Relaxed structures: Li2TaNbO6

In Li2TaNbO6, every O atom was replaced by S or Se. Each began in the structure of Li2TaNbO6, and the atoms and the lattice relaxed within its symmetry.

Li2TaNbS6 (R3), relaxed in PBEsol (VASP):
{"group": "R3", "cell": {"a": 6.143, "c": 17.36}, "sites": [["Li", "3a", 0, 0, 0.3465], ["Li", "3a", 0, 0, 0.6517], ["Nb", "3a", 0, 0, 0.1535], ["S", "9b", 0.009, 0.3601, 0.4191], ["S", "9b", 0.0267, 0.6859, 0.915], ["Ta", "3a", 0, 0, 0.8462]]}

Li2TaNbSe6 (R3), relaxed in PBEsol (VASP):
{"group": "R3", "cell": {"a": 6.41, "c": 18.111}, "sites": [["Li", "3a", 0, 0, 0.3421], ["Li", "3a", 0, 0, 0.6567], ["Nb", "3a", 0, 0, 0.1569], ["Se", "9b", 0.0052, 0.3507, 0.4184], ["Se", "9b", 0.0168, 0.6802, 0.9154], ["Ta", "3a", 0, 0, 0.8428]]}
